Hf5W2 (R-3m)

This crystal was modelled from Ta5W2 (R-3m) by replacing Ta by V, then replacing V by Hf.

Method
The geometry is from r2SCAN (our DFT code, 500 eV cutoff) under symmetry constraints. Values from the hybrid HSE06 (our DFT code), PBEsol (our DFT code) and the machine-learned potential PET-MAD-S 1.6 follow a separate relaxation.

Computing times, on virtual CPUs of a shared Intel Xeon server
Method | k-points | One run
r2SCAN (our DFT code) | 10×10×10 | 3.8 min on 1 CPU
PBEsol (our DFT code) | 10×10×10 | 2 min on 1 CPU
OFR2 (VASP) | 10×10×10 | not given
r2SCAN+D3(BJ)-ATM+SOC (our DFT code) | 10×10×10 | 2.5 min on 4 CPUs
HSE06 (our DFT code) | 8×8×8 | 87 s on 16 CPUs
HISS (our DFT code) | 8×8×8 | 81 s on 16 CPUs
PET-MAD-S 1.6 | n/a | under 1 s on 1 CPU
One run is the wall time to compute the 7-atom cell from scratch, at fixed geometry with those k-points, plus any analysis of its bands, orbitals and charges, which differs between methods.

HSE06 tends to make a metal's bands too wide and its moments too large, so a GGA is often nearer to measurement. The density of states is a broadened average over interpolated bands, and can be 20% or more from the value at the Fermi level itself. A review of the runs doubts the density of states from HSE06 (our DFT code) and HISS (our DFT code), as this method may have relaxed the cell to another structure than the given one.

Structure
The crystal is trigonal (R-3m). Its primitive cell in extended XYZ format, in Å:
7
Lattice="4.8489 0 0 -2.4245 -4.1993 0 0 2.7995 -6.9146" pbc="T T T"
Hf 0 0 0
Hf 2.424 -1.4 -3.963
Hf 0 0 -2.951
Hf 2.424 1.4 -5.206
Hf 0 -2.8 -1.709
W 2.424 -1.4 -1.144
W 0 0 -5.771

Properties
Property | Method and value
Formation energy (eV/atom) | r2SCAN gives 0.179, HSE06 gives 0.219, PBEsol gives 0.152, PET-MAD-S 1.6 gives 0.155
Volume per atom (Å³) | r2SCAN gives 20.11, HSE06 gives 20.64, PBEsol gives 19.37, PET-MAD-S 1.6 gives 19.87
Bulk modulus (GPa) | PBEsol gives 140
Density of states at E_F (states/eV per atom) | r2SCAN gives 1.33, HSE06 gives 0.69, PBEsol gives 1.39
Shear modulus (GPa) | PBEsol gives 30
Debye temperature from elasticity (K) | PBEsol gives 176
Highest phonon at Γ (cm⁻¹) | PBEsol gives 156, PET-MAD-S 1.6 gives 156

It has no band gap in r2SCAN, and the states at the Fermi level are mainly Hf d and W d. It has none in HSE06 or HISS either.

Stability
At 0 K, r2SCAN finds almost no stiffness against one strain. In r2SCAN it is unstable against its elements.